Relaxed structures: W3Ge2Si4

Films of W3Ge2Si4 with (010) faces were cut to different thicknesses. Each has the bulk's composition, and bare surfaces. Indices refer to the conventional cell of the ordered crystal (Fmm2). On the tetragonal axes of the simpler crystal in which Si and Ge aren't told apart, (010) is of the type {110}. The in-plane lattice was held at the bulk's, and all atoms relaxed.

The (010) surface of W3Ge2Si4 (Fmm2), 6.9 Å film, relaxed in PBE (GPAW):
9
Lattice="4.6245 -0.0004 0 -2.3122 4.0049 0 0 0 17.6401" pbc="T T F"
Ge 0.068 2.631 6.24
Si 2.288 1.349 6.59
W 4.62 0.002 6.705
Si 3.46 0.672 8.82
W 1.104 2.033 8.82
Si -1.171 3.346 8.82
W 4.62 0.002 10.936
Si 2.288 1.349 11.05
Ge 0.068 2.631 11.401

The (010) surface of W3Ge2Si4 (Fmm2), 13.9 Å film, relaxed in PBE (GPAW):
18
Lattice="4.6245 -0.0004 0 -2.3122 4.0049 0 0 0 24.5775" pbc="T T F"
Ge 0.064 2.633 6.263
Si 2.288 1.349 6.586
W -2.305 4.001 6.664
Si 3.483 0.659 8.808
Si -1.166 3.343 8.775
W 1.159 2.001 8.857
W 4.621 0.002 11.125
Si 2.283 1.352 11.086
Ge -0.021 2.682 11.145
Ge 3.448 0.679 13.433
W 1.153 2.004 13.453
Si -1.186 3.354 13.492
W -2.31 4.003 15.721
Si 2.303 1.34 15.802
Si 0.015 2.661 15.77
W 1.163 1.998 17.913
Si -1.181 3.352 17.992
Ge 3.532 0.63 18.314

The (010) surface of W3Ge2Si4 (Fmm2), 20.8 Å film, relaxed in PBE (GPAW):
27
Lattice="4.6245 -0.0004 0 -2.3122 4.0049 0 0 0 31.5149" pbc="T T F"
Ge 0.066 2.632 6.271
Si 2.291 1.347 6.587
W -2.3 3.998 6.668
Si 3.487 0.656 8.807
Si -1.158 3.339 8.775
W 1.165 1.997 8.861
Si 2.29 1.348 11.082
Ge -0.014 2.678 11.138
W -2.312 4.005 11.129
Ge 3.456 0.674 13.43
W 1.153 2.004 13.467
Si -1.188 3.356 13.475
Si 2.283 1.351 15.757
Si 0.011 2.664 15.757
W -2.294 3.995 15.757
W 1.153 2.004 18.048
Si -1.188 3.356 18.039
Ge 3.456 0.674 18.085
Si 2.29 1.348 20.433
Ge -0.014 2.678 20.377
W -2.312 4.005 20.386
Si 3.487 0.656 22.708
W 1.165 1.997 22.654
Si -1.158 3.339 22.74
W -2.3 3.998 24.847
Si 2.291 1.347 24.928
Ge 0.066 2.632 25.244
